Monoclinic LuZrPt4 from first principles

LuZrPt4 was derived from LuZrAu4 (C2/m; itself made from ZrAg2 by substitution) by replacing Au by Pt.

Method
The DFT code relaxed the cell in PBE, with the DFT code's soft PAW datasets, plane waves to 420 eV, Gaussian smearing of 0.1 eV. That geometry also served for r2SCAN. A copy was also relaxed with the machine-learned potential SevenNet-l3i5.

Computing times, on virtual CPUs of a shared Intel Xeon (Granite Rapids) server
Method | k-points | One run
PBE | 11×11×6 | 2.6 min on 2 CPUs
r2SCAN | 11×11×6 | 3.2 min on 1 CPU
SevenNet-l3i5 | n/a | under 1 s on 1 CPU
One run is the wall time to compute the 6-atom cell from scratch, at fixed geometry with those k-points, plus any analysis of its bands, orbitals and charges, which differs between methods.

A machine-learned potential finds that this structure, once disturbed, distorts and gains at least 6 meV per atom. The density of states is a broadened average over interpolated bands, and can be 20% or more from the value at the Fermi level itself.

Structure
The crystal is monoclinic (C2/m). Its primitive cell in fractional coordinates:
a, b, c = 5.091, 5.091, 6.942 Å; α, β, γ = 109.66°, 109.66°, 40.91°
Zr 0 0 0.5
Lu 0 0 0
Pt 0.6595 0.6595 0.3431
Pt 0.337 0.337 0.1851
Pt 0.663 0.663 0.8149
Pt 0.3405 0.3405 0.6569

Stability
At 0 K, SevenNet-l3i5 finds a vibration that is very soft or unstable.

Properties
Method | Formation energy (eV/atom) | Volume per atom (Å³) | Bulk modulus (GPa) | Density of states within 0.4 eV of E_F (states/eV per atom)
PBE | −0.937 | 18.33 | n/a | 0.69
SevenNet-l3i5 | −1.075 | 18.22 | 168 | n/a
r2SCAN | n/a | n/a | n/a | 0.60

It has no band gap in PBE.